Crystal record: Ag3Au3InSn (P-6m2)

Ag3Au3InSn was built from Ag3Cu3Sn2 (P-6m2; itself made from Cu3Sn by substitution) by replacing Cu by Au, then making a 1 + 1 superlattice of Sn and In (0001) planes.

r2SCAN: meta-GGA DFT (VASP), gave the structure
PBEsol: plane-wave DFT (VASP), relaxed for itself
PET-OMAD-S: machine-learned potential, relaxed for itself

Computing times, on virtual CPUs of a shared Intel Xeon server
Method | k-points | One run
r2SCAN (VASP) | 8×8×8 | not given
r2SCAN (GPAW) | 8×8×8 | 3.2 min on 8 CPUs
PBEsol (VASP) | 8×8×8 | not given
r2SCAN+D3(BJ) (GPAW) | 8×8×8 | 2.9 min on 8 CPUs
PET-OMAD-S | n/a | under 1 s on 1 CPU
One run is the wall time to compute the 8-atom cell from scratch, at fixed geometry with those k-points, plus any analysis of its bands, orbitals and charges, which differs between methods.

The density of states is a broadened average over interpolated bands, and can be 20% or more from the value at the Fermi level itself. A review of the runs doubts the density of states, as the average over energy may be far from the value at the Fermi level itself, and can even change the other way.

Property | Method and value
Formation energy (eV/atom) | r2SCAN gives −0.057, PBEsol gives −0.089, PET-OMAD-S gives −0.081
Volume per atom (Å³) | r2SCAN gives 18.72, PBEsol gives 18.08, PET-OMAD-S gives 18.07
Bulk modulus (GPa) | PET-OMAD-S gives 106
Density of states within 0.4 eV of E_F (states/eV per atom) | r2SCAN gives 0.28, PBEsol gives 0.30

It has no band gap in r2SCAN.

At 0 K, PET-OMAD-S finds no imaginary vibration in a supercell of 64 atoms.

Hexagonal, P-6m2 (No. 187), with a = 6.065 Å, c = 4.702 Å
Au 3k (0.1690, 0.3379, 1/2)
Ag 3j (0.0050, 0.5025, 0)
In 1a (0, 0, 0)
Sn 1f (2/3, 1/3, 1/2)